Relaxed structures: Ti2MnIn

In Ti2MnIn, one In atom in 8 was replaced by Zn, Hg or Tl. All runs used one cell of 32 atoms, in which the atoms and the lattice relaxed.

Ti2MnIn (P4/mmm), relaxed in r2SCAN:
{"group": "P4/mmm", "cell": {"a": 3.073, "c": 6.743}, "sites": [["In", "1d", 0.5, 0.5, 0.5], ["Mn", "1c", 0.5, 0.5, 0], ["Ti", "2g", 0, 0, 0.2047]]}

Zn substituting for In in Ti2MnIn (P4/mmm), 1 in 8, relaxed in r2SCAN:
{"group": "I4/mmm", "cell": {"a": 8.685, "c": 13.328}, "sites": [["In", "2b", 0, 0, 0.5], ["In", "4c", 0, 0.5, 0], ["In", "8h", 0.2468, 0.2468, 0], ["Mn", "4d", 0, 0.5, 0.25], ["Mn", "4e", 0, 0, 0.2502], ["Mn", "8f", 0.25, 0.25, 0.25], ["Ti", "16n", 0, 0.2453, 0.1451], ["Ti", "16n", 0, 0.2515, 0.3528], ["Zn", "2a", 0, 0, 0]]}

Zn substituting for In in Ti2MnIn (P4/mmm), 1 in 8, relaxed in PBEsol:
{"group": "I4/mmm", "cell": {"a": 8.539, "c": 13.501}, "sites": [["In", "2b", 0, 0, 0.5], ["In", "4c", 0, 0.5, 0], ["In", "8h", 0.2461, 0.2461, 0], ["Mn", "4d", 0, 0.5, 0.25], ["Mn", "4e", 0, 0, 0.2503], ["Mn", "8f", 0.25, 0.25, 0.25], ["Ti", "16n", 0, 0.2457, 0.1469], ["Ti", "16n", 0, 0.2514, 0.3516], ["Zn", "2a", 0, 0, 0]]}

Hg substituting for In in Ti2MnIn (P4/mmm), 1 in 8, relaxed in r2SCAN:
{"group": "I4/mmm", "cell": {"a": 8.679, "c": 13.506}, "sites": [["Hg", "2a", 0, 0, 0], ["In", "2b", 0, 0, 0.5], ["In", "4c", 0, 0.5, 0], ["In", "8h", 0.2489, 0.2489, 0], ["Mn", "4d", 0, 0.5, 0.25], ["Mn", "4e", 0, 0, 0.2517], ["Mn", "8f", 0.25, 0.25, 0.25], ["Ti", "16n", 0, 0.2485, 0.1479], ["Ti", "16n", 0, 0.2506, 0.3526]]}

Hg substituting for In in Ti2MnIn (P4/mmm), 1 in 8, relaxed in PBEsol:
{"group": "I4/mmm", "cell": {"a": 8.537, "c": 13.665}, "sites": [["Hg", "2a", 0, 0, 0], ["In", "2b", 0, 0, 0.5], ["In", "4c", 0, 0.5, 0], ["In", "8h", 0.2487, 0.2487, 0], ["Mn", "4d", 0, 0.5, 0.25], ["Mn", "4e", 0, 0, 0.2516], ["Mn", "8f", 0.25, 0.25, 0.25], ["Ti", "16n", 0, 0.2486, 0.1492], ["Ti", "16n", 0, 0.2506, 0.3513]]}

Tl substituting for In in Ti2MnIn (P4/mmm), 1 in 8, relaxed in r2SCAN:
{"group": "I4/mmm", "cell": {"a": 8.687, "c": 13.539}, "sites": [["In", "2b", 0, 0, 0.5], ["In", "4c", 0, 0.5, 0], ["In", "8h", 0.2484, 0.2484, 0.5], ["Mn", "4d", 0, 0.5, 0.25], ["Mn", "4e", 0, 0, 0.2509], ["Mn", "8f", 0.25, 0.25, 0.25], ["Ti", "16n", 0, 0.25, 0.352], ["Ti", "16n", 0, 0.2502, 0.148], ["Tl", "2a", 0, 0, 0]]}

Tl substituting for In in Ti2MnIn (P4/mmm), 1 in 8, relaxed in PBEsol:
{"group": "I4/mmm", "cell": {"a": 8.522, "c": 13.796}, "sites": [["In", "2b", 0, 0, 0.5], ["In", "4c", 0, 0.5, 0], ["In", "8h", 0.2484, 0.2484, 0.5], ["Mn", "4d", 0, 0.5, 0.25], ["Mn", "4e", 0, 0, 0.2508], ["Mn", "8f", 0.25, 0.25, 0.25], ["Ti", "16n", 0, 0.25, 0.3502], ["Ti", "16n", 0, 0.2502, 0.1498], ["Tl", "2a", 0, 0, 0]]}
